Computed properties of HfTiGe4 (C2/m)

The starting structure is that of TiSi2 (Immm), with Si replaced by Ge and half of the Ti replaced by Hf in one ordered arrangement.

PBEsol: plane-wave DFT (our DFT code), gave the structure
HSE06: hybrid DFT (our DFT code), at the PBEsol geometry
PET-OMat-S: machine-learned potential, relaxed for itself
r2SCAN: meta-GGA DFT (GPAW), at the PBEsol geometry

Computing times, on virtual CPUs of a shared AMD EPYC server
Method | k-points | One run
PBEsol (our DFT code) | 14×14×6 | 1.8 min on 1 CPU
r2SCAN (GPAW) | 14×14×6 | not given
HSE06 (our DFT code) | 13×13×6 | 48 s on 16 CPUs
HSEsol (our DFT code) | 13×13×6 | 45 s on 16 CPUs
PET-OMat-S | n/a | under 1 s on 1 CPU
One run is the wall time to compute the 6-atom cell from scratch, at fixed geometry with those k-points, plus any analysis of its bands, orbitals and charges, which differs between methods.

HSE06 tends to make a metal's bands too wide and its moments too large, so a GGA is often nearer to measurement. The density of states is a broadened average over interpolated bands, and can be 20% or more from the value at the Fermi level itself.

The crystal is monoclinic, C2/m (No. 12), with a = 9.573 Å, b = 3.143 Å, c = 7.133 Å, β = 111.8°. Its sites are Ti 2c (0, 0, 1/2); Ge 4i (0.335, 0, 0.177), 4i (0.336, 0, 0.659); Hf 2a (0, 0, 0).

At 0 K, PBEsol finds no imaginary vibration at the zone centre.

Property | Method and value
Formation energy (eV/atom) | PBEsol gives −0.358, PET-OMat-S gives −0.265
Volume per atom (Å³) | PBEsol gives 16.61, PET-OMat-S gives 17.28
Bulk modulus (GPa) | PBEsol gives 118, PET-OMat-S gives 104
Density of states at E_F (states/eV per atom) | PBEsol gives 0.54, HSE06 gives 0.39, r2SCAN gives 0.48
Shear modulus (GPa) | PBEsol gives 74, PET-OMat-S gives 58
Debye temperature from elasticity (K) | PBEsol gives 380, PET-OMat-S gives 340
Highest phonon at Γ (cm⁻¹) | PBEsol gives 239, PET-OMat-S gives 235

It has no band gap in PBEsol, and the states at the Fermi level are mainly Ti d and Hf d. It has none in HSE06 or HSEsol either.